Nb2V2CrMoAl2 (Pmn21)

Nb2V2CrMoAl2 was built from V2MoAl (Ama2) by replacing 50% of the V by Nb in an ordered pattern, then making a 2 + 2 superlattice of Mo and Cr (010) planes (on the ordered crystal's own axes).

Method
VASP relaxed the cell in r2SCAN, with PBE PAW potentials (Al, V_sv, Cr, Nb_sv, Mo_sv), a 500 eV cutoff, Gaussian smearing of 0.1 eV. A copy was also relaxed with the machine-learned potential SevenNet-0.

Computing times, on virtual CPUs of a shared Intel Xeon server
Method | k-points | One run
r2SCAN (VASP) | 7×5×5 | not given
r2SCAN (GPAW) | 7×5×5 | 42 min on 8 CPUs
SevenNet-0 | n/a | under 1 s on 1 CPU
One run is the wall time to compute the 16-atom cell from scratch, at fixed geometry with those k-points, plus any analysis of its bands, orbitals and charges, which differs between methods.

The properties listed below are for a state with no moment on Cr. The density of states is a broadened average over interpolated bands, and can be 20% or more from the value at the Fermi level itself. A review of the runs doubts the density of states, as the average over energy may be far from the value at the Fermi level itself, and can even change the other way.

Structure
The crystal is orthorhombic (Pmn21). Its primitive cell in POSCAR format:
Nb2V2CrMoAl2
1.0
0 4.95 0
0 0 6.7903
7.1157 0 0
Al V Nb Cr Mo
4 4 4 2 2
Direct
0.75 0.2591 0.2555
0.75 0.7613 0.7578
0.25 0.2409 0.7555
0.25 0.7387 0.2578
0.0039 0.0048 0.011
0.9961 0.4952 0.511
0.4961 0.0048 0.011
0.5039 0.4952 0.511
0.75 0.3595 0.8795
0.75 0.8735 0.3879
0.25 0.1405 0.3795
0.25 0.6265 0.8879
0.75 0.1432 0.6222
0.25 0.3568 0.1222
0.75 0.6336 0.128
0.25 0.8664 0.628

Stability
At 0 K, SevenNet-0 finds no imaginary vibration in a supercell of 64 atoms.

Properties
Formation energy (eV/atom): r2SCAN gives −0.111, SevenNet-0 gives −0.210
Volume per atom (Å³): r2SCAN gives 14.95, SevenNet-0 gives 15.20
Bulk modulus (GPa): SevenNet-0 gives 191
Density of states within 0.4 eV of E_F (states/eV per atom): r2SCAN gives 1.05

It has no band gap in r2SCAN, and the states at the Fermi level are mainly V d and Cr d.